Relaxed structures: In5GaP3As3

In In5GaP3As3, one In atom in 10 (site 2 of 5) was replaced by Mg, Al or Cd. All runs used one cell of 24 atoms, in which the atoms and the lattice relaxed.

In5GaP3As3 (Pm), relaxed in LC-ωPBE:
{"group": "Pm", "cell": {"a": 7.138, "b": 4.108, "c": 10.111, "beta": 90.06}, "sites": [["As", "1a", 0.1522, 0, 0.4165], ["As", "1a", 0.8302, 0, 0.0973], ["As", "1b", 0.3353, 0.5, 0.0807], ["Ga", "1a", 0.8281, 0, 0.3372], ["In", "1a", 0.1638, 0, 0.6724], ["In", "1a", 0.5041, 0, 0.9909], ["In", "1b", 0.3401, 0.5, 0.3352], ["In", "1b", 0.6703, 0.5, 0.66], ["In", "1b", 0.996, 0.5, 0.0028], ["P", "1a", 0.5028, 0, 0.7424], ["P", "1b", 0.6806, 0.5, 0.41], ["P", "1b", 0.9966, 0.5, 0.7545]]}

Mg substituting for In (site 2 of 5) in In5GaP3As3 (Pm), 1 in 10, spin-polarized, relaxed in r2SCAN:
24
Lattice="0 8.2958 0 -7.2507 4.1479 -0.0069 0.0099 4.1479 10.3348" pbc="T T T"
In -7.234 8.334 0.039
In -7.234 12.406 0.039
As -2.453 4.084 0.839
As -2.453 8.36 0.839
As -6.015 6.222 1.012
As -5.943 10.37 1.017
In -2.47 4.157 3.442
In -2.47 8.286 3.442
Ga -6.002 6.222 3.483
Ga -6.016 10.37 3.455
P -4.941 8.305 4.23
P -4.941 12.435 4.23
As -1.088 6.222 4.326
As -1.098 10.37 4.322
In -4.846 8.284 6.802
In -4.846 12.455 6.802
In -1.197 6.222 6.959
In -1.18 10.37 6.963
P -3.64 6.222 7.644
P -3.641 10.37 7.688
P -7.209 8.299 7.814
P -7.209 12.44 7.814
Mg -3.665 6.222 10.131
In -3.611 10.37 10.252

Mg substituting for In (site 2 of 5) in In5GaP3As3 (Pm), 1 in 10, spin-polarized, relaxed in PBEsol:
24
Lattice="0 8.2705 0 -7.2078 4.1352 -0.0033 0.0047 4.1352 10.3008" pbc="T T T"
In -7.192 8.31 0.046
In -7.192 12.366 0.046
As -2.446 4.061 0.842
As -2.446 8.344 0.842
As -5.978 6.203 1.012
As -5.9 10.338 1.017
In -2.458 4.145 3.438
In -2.458 8.261 3.438
Ga -5.978 10.338 3.449
Ga -5.965 6.203 3.477
P -4.916 8.281 4.22
P -4.916 12.395 4.22
As -1.084 6.203 4.315
As -1.097 10.338 4.314
In -4.823 8.266 6.778
In -4.823 12.41 6.778
In -1.186 6.203 6.937
In -1.177 10.338 6.945
P -3.624 6.203 7.594
P -3.625 10.338 7.67
P -7.17 8.273 7.797
P -7.17 12.403 7.797
Mg -3.649 6.203 10.068
In -3.584 10.338 10.224

Mg substituting for In (site 2 of 5) in In5GaP3As3 (Pm), 1 in 10, spin-polarized, relaxed in r2SCAN+rVV10:
24
Lattice="0 8.2568 0 -7.2249 4.1284 -0.0081 0.0115 4.1284 10.3" pbc="T T T"
In -7.209 8.296 0.041
In -7.209 12.346 0.041
As -2.445 4.061 0.837
As -2.445 8.324 0.837
As -5.992 6.193 1.011
As -5.916 10.321 1.014
In -2.462 4.138 3.432
In -2.462 8.248 3.432
Ga -5.993 10.321 3.443
Ga -5.979 6.193 3.471
P -4.925 8.266 4.214
P -4.925 12.376 4.214
As -1.081 6.193 4.311
As -1.092 10.321 4.309
In -4.83 8.247 6.775
In -4.83 12.395 6.775
In -1.19 6.193 6.935
In -1.175 10.321 6.94
P -3.626 6.193 7.611
P -3.626 10.321 7.661
P -7.18 8.26 7.79
P -7.18 12.382 7.79
Mg -3.653 6.193 10.087
In -3.597 10.321 10.217

Al substituting for In (site 2 of 5) in In5GaP3As3 (Pm), 1 in 10, relaxed in r2SCAN:
24
Lattice="0 8.3257 0 -7.2317 4.1628 -0.0044 0.0063 4.1628 10.2059" pbc="T T T"
In -7.205 8.332 0.032
In -7.205 12.482 0.032
As -2.479 4.068 0.757
As -2.479 8.421 0.757
As -5.892 10.407 0.95
As -6.004 6.244 1.004
In -2.465 4.149 3.381
Ga -5.98 6.244 3.45
In -2.465 8.339 3.381
Ga -5.968 10.407 3.432
As -1.105 6.244 4.216
P -4.917 8.318 4.197
As -1.093 10.407 4.243
P -4.917 12.496 4.197
In -4.833 8.309 6.764
In -4.833 12.506 6.764
In -1.206 6.244 6.867
In -1.181 10.407 6.863
P -3.631 10.407 7.573
P -3.637 6.244 7.724
P -7.207 8.33 7.693
P -7.207 12.484 7.693
Al -3.633 6.244 10.118
In -3.635 10.407 10.116

Al substituting for In (site 2 of 5) in In5GaP3As3 (Pm), 1 in 10, relaxed in PBEsol:
24
Lattice="0 8.2966 0 -7.204 4.1483 -0.0027 0.0039 4.1483 10.1661" pbc="T T T"
In -7.175 8.304 0.032
In -7.175 12.438 0.032
As -2.467 4.056 0.754
As -2.467 8.389 0.754
As -5.979 6.222 1.002
As -5.869 10.371 0.951
In -2.46 4.135 3.371
Ga -5.955 6.222 3.443
In -2.46 8.31 3.371
Ga -5.944 10.371 3.426
As -1.104 6.222 4.203
P -4.899 8.29 4.182
As -1.092 10.371 4.229
P -4.899 12.452 4.182
In -4.816 8.28 6.737
In -4.816 12.461 6.737
In -1.203 6.222 6.843
In -1.178 10.371 6.84
P -3.62 10.371 7.541
P -3.626 6.222 7.684
P -7.181 8.301 7.664
P -7.181 12.441 7.664
Al -3.623 6.222 10.072
In -3.624 10.371 10.073

Al substituting for In (site 2 of 5) in In5GaP3As3 (Pm), 1 in 10, relaxed in r2SCAN+rVV10:
24
Lattice="0 8.2939 0 -7.2051 4.147 -0.0045 0.0064 4.147 10.1683" pbc="T T T"
In -7.178 8.301 0.034
In -7.178 12.434 0.034
As -2.47 4.053 0.754
As -2.47 8.388 0.754
As -5.869 10.367 0.95
As -5.981 6.22 1.003
In -2.457 4.133 3.369
Ga -5.957 6.22 3.438
In -2.457 8.308 3.369
Ga -5.945 10.367 3.422
As -1.1 6.22 4.2
P -4.9 8.286 4.18
As -1.088 10.367 4.228
P -4.9 12.448 4.18
In -4.815 8.276 6.736
In -4.815 12.458 6.736
In -1.202 6.22 6.841
In -1.175 10.367 6.839
P -3.618 10.367 7.542
P -3.625 6.22 7.693
P -7.18 8.299 7.666
P -7.18 12.436 7.666
Al -3.62 6.22 10.08
In -3.623 10.367 10.077

Al substituting for In (site 2 of 5) in In5GaP3As3 (Pm), 1 in 10, relaxed in LC-ωPBE:
24
Lattice="0 8.1725 0 -7.1028 4.0863 -0.0066 0.0094 4.0863 10.0479" pbc="T T T"
In -7.076 8.178 0.025
In -7.076 12.253 0.025
As -2.426 4.004 0.757
As -2.426 8.255 0.757
As -5.801 10.216 0.935
As -5.895 6.129 0.978
In -2.419 4.074 3.333
In -2.419 8.185 3.333
Ga -5.874 6.129 3.389
Ga -5.863 10.216 3.377
P -4.824 8.166 4.131
P -4.824 12.265 4.131
As -1.088 6.129 4.154
As -1.077 10.216 4.178
In -4.745 8.158 6.656
In -4.745 12.273 6.656
In -1.181 6.129 6.755
In -1.158 10.216 6.753
P -3.563 10.216 7.46
P -3.569 6.129 7.586
P -7.077 8.177 7.57
P -7.077 12.255 7.57
Al -3.566 6.129 9.963
In -3.565 10.216 9.961

Cd substituting for In (site 2 of 5) in In5GaP3As3 (Pm), 1 in 10, spin-polarized, relaxed in r2SCAN:
24
Lattice="0 8.3044 0 -7.2577 4.1522 -0.0093 0.0131 4.1522 10.3556" pbc="T T T"
In -7.235 8.327 0.027
In -7.235 12.435 0.027
As -2.442 4.122 0.856
As -2.442 8.335 0.856
As -6.023 6.228 1.017
As -5.984 10.381 1.023
In -2.467 4.161 3.465
Ga -6.006 6.228 3.491
In -2.467 8.295 3.465
Ga -6.015 10.381 3.467
P -4.944 8.313 4.237
P -4.944 12.448 4.237
As -1.083 6.228 4.336
As -1.096 10.381 4.333
In -4.855 8.299 6.812
In -4.855 12.463 6.812
In -1.185 6.228 6.968
In -1.179 10.381 6.975
P -3.638 6.228 7.633
P -3.642 10.381 7.698
P -7.215 8.306 7.826
P -7.215 12.455 7.826
Cd -3.665 6.228 10.138
In -3.633 10.381 10.257

Cd substituting for In (site 2 of 5) in In5GaP3As3 (Pm), 1 in 10, spin-polarized, relaxed in PBEsol:
24
Lattice="0 8.277 0 -7.221 4.1385 -0.0077 0.0109 4.1385 10.3038" pbc="T T T"
In -7.2 8.301 0.03
In -7.2 12.391 0.03
As -2.438 4.094 0.847
As -2.438 8.321 0.847
As -5.99 6.208 1.011
As -5.941 10.346 1.012
In -2.458 4.147 3.448
In -2.458 8.268 3.448
Ga -5.973 6.208 3.478
Ga -5.98 10.346 3.452
P -4.92 8.285 4.219
P -4.92 12.407 4.219
As -1.08 6.208 4.313
As -1.094 10.346 4.313
In -4.832 8.273 6.78
In -4.832 12.42 6.78
In -1.18 6.208 6.935
In -1.175 10.346 6.944
P -3.624 6.208 7.597
P -3.627 10.346 7.661
P -7.181 8.279 7.789
P -7.181 12.414 7.789
Cd -3.647 6.208 10.08
In -3.607 10.346 10.21

Cd substituting for In (site 2 of 5) in In5GaP3As3 (Pm), 1 in 10, spin-polarized, relaxed in r2SCAN+rVV10:
24
Lattice="0 8.2676 0 -7.2283 4.1338 -0.0098 0.0139 4.1338 10.3186" pbc="T T T"
In -7.205 8.29 0.029
In -7.205 12.379 0.029
As -2.434 4.099 0.853
As -2.434 8.302 0.853
As -5.997 6.201 1.017
As -5.956 10.335 1.02
In -2.458 4.143 3.453
Ga -5.981 6.201 3.48
In -2.458 8.259 3.453
Ga -5.988 10.335 3.453
P -4.925 8.276 4.221
P -4.925 12.393 4.221
As -1.076 6.201 4.32
As -1.09 10.335 4.319
In -4.836 8.263 6.784
In -4.836 12.406 6.784
In -1.178 6.201 6.942
In -1.173 10.335 6.951
P -3.623 6.201 7.6
P -3.627 10.335 7.67
P -7.184 8.269 7.801
P -7.184 12.4 7.801
Cd -3.651 6.201 10.094
In -3.617 10.335 10.22
